Trigonal MgHg2Zn2O5 from first principles

This crystal was built from MgCd2Zn2O5 (R3m; itself made from ZnO by substitution) by replacing Cd by Hg.

Method
Structure relaxed by r2SCAN in our DFT code. Relaxed separately: the hybrid HSE06 (our DFT code), PBEsol (our DFT code) and the machine-learned potential SevenNet-l3i5.

Computing times, on virtual CPUs of a shared AMD EPYC server
Method | k-points | One run
r2SCAN (our DFT code) | 11×11×11 | 3.8 min on 1 CPU
PBEsol (our DFT code) | 11×11×11 | 2.1 min on 1 CPU
r2SCAN (our DFT code, second run) | 11×11×11 | 1.8 min on 1 CPU
HLE17 (VASP) | 11×11×11 | not given
r2SCANh (our DFT code) | 5×5×5 | 46 s on 4 CPUs
HSE06 (our DFT code) | 10×10×10 | 63 s on 16 CPUs
SevenNet-l3i5 | n/a | under 1 s on 1 CPU
One run is the wall time to compute the 10-atom cell from scratch, at fixed geometry with those k-points, plus any analysis of its bands, orbitals and charges, which differs between methods. Semilocal runs correct the energies, forces and stresses of r2SCANh (our DFT code) for a coarse k-mesh, and a single run's time leaves them out.

Spin-orbit coupling is left out of the properties listed below, though the crystal holds Hg.

Structure
data_MgHg2Zn2O5
_symmetry_space_group_name_H-M 'R3m'
_symmetry_Int_Tables_number 160
_cell_length_a 3.314
_cell_length_b 3.314
_cell_length_c 43.343
_cell_angle_alpha 90
_cell_angle_beta 90
_cell_angle_gamma 120
loop_
_atom_site_label
_atom_site_fract_x
_atom_site_fract_y
_atom_site_fract_z
O1 0 0 0.3558
O2 0 0 0.7472
O3 0 0 0.159
O4 0 0 0.5514
O5 0 0 0.9438
Mg1 0 0 0.4003
Zn1 0 0 0.2031
Zn2 0 0 0.5962
Hg1 0 0 0.995
Hg2 0 0 0.7981

Mg has 4 O at 1.93 to 2.00 Å; Zn has 4 O at 1.91 to 2.02 Å; Hg has 4 O at 2.21 to 2.26 Å.

Properties
Property | Method and value
Band gap (eV) | r2SCAN gives 0.00, HSE06 gives 0.74, PBEsol gives 0.00
Formation energy (eV/atom) | r2SCAN gives −1.263, HSE06 gives −1.144, PBEsol gives −1.160, SevenNet-l3i5 gives −1.103
Volume per atom (Å³) | r2SCAN gives 13.74, HSE06 gives 13.84, PBEsol gives 13.67, SevenNet-l3i5 gives 14.65
Bulk modulus (GPa) | SevenNet-l3i5 gives 102
Harmonic-mean electron mass (m_e) | HSE06 gives 0.173
Harmonic-mean hole mass (m_e) | HSE06 gives 0.72

It has no band gap in r2SCAN.

Stability
At 0 K, r2SCAN finds a vibration that is very soft or unstable.